Crystal record: BaIrP (Cmce)

The starting structure is a guess, made by putting other elements into another crystal's structure, and relaxing or resizing it with learned potentials.

r2SCAN: meta-GGA DFT (our DFT code), gave the structure
HSE06: hybrid DFT (our DFT code), at the r2SCAN geometry
PBEsol: plane-wave DFT (our DFT code), relaxed for itself
PET-MAD-S 1.6: machine-learned potential, relaxed for itself

Computing times, on virtual CPUs of a shared AMD EPYC server
Method | k-points | One run
r2SCAN (our DFT code) | 5×5×4 | 68 s on 1 CPU
r2SCAN (VASP) | 5×5×4 | not given
PBEsol (our DFT code) | 5×5×4 | 47 s on 1 CPU
r2SCAN+SOC (our DFT code) | 5×5×4 | 82 s on 8 CPUs
HSE06 (our DFT code) | 5×5×4 | 59 s on 6 CPUs
PET-MAD-S 1.6 | n/a | under 1 s on 1 CPU
One run is the wall time to compute the 12-atom cell from scratch, at fixed geometry with those k-points, plus any analysis of its bands, orbitals and charges, which differs between methods.

The formation energy's elemental references include orthorhombic P. HSE06 tends to make a metal's bands too wide and its moments too large, so a GGA is often nearer to measurement. The density of states is a broadened average over interpolated bands, and can be 20% or more from the value at the Fermi level itself.

The crystal is orthorhombic (Cmce). Its primitive cell in extended XYZ format, in Å:
12
Lattice="5.0025 -3.8557 0 5.0025 3.8557 0 0 0 7.7082" pbc="T T T"
P 5.002 -2.537 5.177
P 5.002 2.537 2.531
P 5.002 -1.318 1.323
P 5.002 1.318 6.385
Ba 1.818 0 0
Ba 8.187 0 0
Ba 3.185 0 3.854
Ba 6.82 0 3.854
Ir 5.002 -2.9 2.903
Ir 5.002 2.9 4.805
Ir 5.002 -0.956 6.758
Ir 5.002 0.956 0.951

Property | r2SCAN | HSE06 | PBEsol | PET-MAD-S 1.6
Formation energy (eV/atom) | −1.109 | n/a | −0.966 | −1.121
Volume per atom (Å³) | 24.78 | n/a | 24.07 | 24.69
Bulk modulus (GPa) | n/a | n/a | 90 | 92
Density of states within 0.4 eV of E_F (states/eV per atom) | 0.43 | 0.28 | 0.46 | n/a
Shear modulus (GPa) | n/a | n/a | 35 | 38
Debye temperature from elasticity (K) | n/a | n/a | 238 | 247
Highest phonon at Γ (cm⁻¹) | n/a | n/a | 537 | 543

It has no band gap in r2SCAN. It has none in HSE06 either.

A sample of this composition has been made, with a cell that fits P213 (quoted by Matar et al., 2017).

At 0 K, PBEsol finds no imaginary vibration at the zone centre.